Crystal record: Rb3CrF6 (Fm-3m)

The starting structure is Materials Project mp-1113631.

VASP relaxed the atoms and the lattice in PBE+U, with PBE PAW potentials (F, Cr_pv, Rb_sv), a 520 eV cutoff, Gaussian smearing of 0.05 eV, U = 3.7 eV on Cr d and 4×4×4 k-points along the computed cell's own vectors. r2SCAN was run once at that geometry, with no U, from the same starting spins. Its potential for Cr has the 3p shell in the core. The spins are collinear and spin–orbit coupling is left out, so no moment has an orbital part. An atom's moment is the part within a sphere round it, so the atoms' moments needn't add up to the cell's. In a test, such moments on V to Ni lay typically 0.2 to 0.4 μB from measured ordered moments. In a test, a search of spin orders like the one below ended with antiparallel spins for three in four known antiferromagnets, and with parallel ones for seven in eight ferromagnets.

Computing times, on virtual CPUs of a shared server
Method | k-points | Work | Runs | Total CPU time
PBE+U (VASP) | 4×4×4 | 1 cell of 10 atoms, relaxed | 6 | 2.5 h
r2SCAN (VASP) | 4×4×4 | 1 cell of 10 atoms, fixed geometry | 1 | 9.3 min
A total includes any relaxation, mostly from another method's geometry, and further runs for band edges, spin states, other properties or references, whose cells and meshes can differ.

A machine-learned potential finds that the relaxed structure, once disturbed, distorts and gains about 15 meV per atom or more. The PBE+U formation energy is against the pure elements, each relaxed by the same method but with no U on Cr. It includes the fitted corrections of Wang et al. (2021) that the Materials Project uses: −0.462 eV for each F and −1.999 eV for each Cr. In a test on known compounds, such values lay typically 0.05 eV per atom from measured enthalpies, and over 0.18 in one case of ten. It doesn't show whether the crystal is stable against other compounds.

The crystal is cubic, Fm-3m (No. 225), with a = 9.214 Å. These and the sites are of the conventional cell, and the computed one has 10 atoms.

Element | Site | Position | Spin moment in PBE+U (μB) | Spin moment in r2SCAN (μB)
F | 24e | 0, 0, 0.2119 | 0.00 | 0.01
Cr | 4a | 0, 0, 0 | 2.91 | 2.87
Rb | 8c | 1/4, 1/4, 1/4 | 0.00 | 0.00
Rb | 4b | 0, 0, 1/2 | 0.00 | 0.00

Property | Method and value
Net spin moment of the 10-atom cell | PBE+U gives 3.00 μB, r2SCAN gives 3.00 μB
Formation energy | PBE+U gives −3.088 eV/atom
Volume | PBE+U gives 19.56 Å³ per atom

In PBE+U the state given has parallel spins, and a gap at the computed k-points. Its spins started with sizes of 4 μB on Cr. The crystal was first relaxed from a start with parallel spins, and two other patterns of signs were then tried at that geometry. The first state is the one given. The nearest other had antiparallel spins that cancel, and lay within 1 meV per atom of Cr of it, above or below. So small a difference leaves the true order open. The relaxation kept the symmetry of the atoms and their starting spins. Any distortions of under 0.02 Å were then averaged out.